Relaxed structures: Ti5Cr

In Ti5Cr, every Ti atom was replaced by Mn, Zr or Hf. Each began in the structure of Ti5Cr, and the atoms and the lattice relaxed within its symmetry.

Mn5Cr (Cmmm), unstable to distortion according to a learned potential, relaxed in PBEsol (GPAW):
{"group": "Cmmm", "cell": {"a": 3.911, "b": 11.888, "c": 2.736}, "sites": [["Cr", "2c", 0, 0.5, 0.5], ["Mn", "2a", 0, 0, 0], ["Mn", "4i", 0, 0.3442, 0], ["Mn", "4j", 0, 0.177, 0.5]]}

Zr5Cr (Cmmm), spin-polarized, relaxed in PBEsol (GPAW) (doubtful: it relaxed to a cell whose proportions differ from the given one's by over 8%):
{"group": "Cmmm", "cell": {"a": 4.944, "b": 15.041, "c": 3.278}, "sites": [["Cr", "2c", 0, 0.5, 0.5], ["Zr", "2a", 0, 0, 0], ["Zr", "4i", 0, 0.3648, 0], ["Zr", "4j", 0, 0.181, 0.5]]}

Hf5Cr (Cmmm), relaxed in PBEsol (GPAW):
{"group": "Cmmm", "cell": {"a": 4.855, "b": 14.988, "c": 3.27}, "sites": [["Cr", "2c", 0, 0.5, 0.5], ["Hf", "2a", 0, 0, 0], ["Hf", "4i", 0, 0.3653, 0], ["Hf", "4j", 0, 0.1827, 0.5]]}

Hf5Cr (Cmmm), held on the lattice of Ti5Cr, relaxed in r2SCAN (VASP):
{"group": "Cmmm", "cell": {"a": 4.527, "b": 13.936, "c": 3.082}, "sites": [["Cr", "2c", 0, 0.5, 0.5], ["Hf", "2a", 0, 0, 0], ["Hf", "4i", 0, 0.3605, 0], ["Hf", "4j", 0, 0.1809, 0.5]]}

Hf5Cr (Cmmm), held on the lattice of Ti5Cr, relaxed in PBEsol (GPAW):
{"group": "Cmmm", "cell": {"a": 4.476, "b": 13.763, "c": 3.044}, "sites": [["Cr", "2c", 0, 0.5, 0.5], ["Hf", "2a", 0, 0, 0], ["Hf", "4i", 0, 0.3579, 0], ["Hf", "4j", 0, 0.1794, 0.5]]}
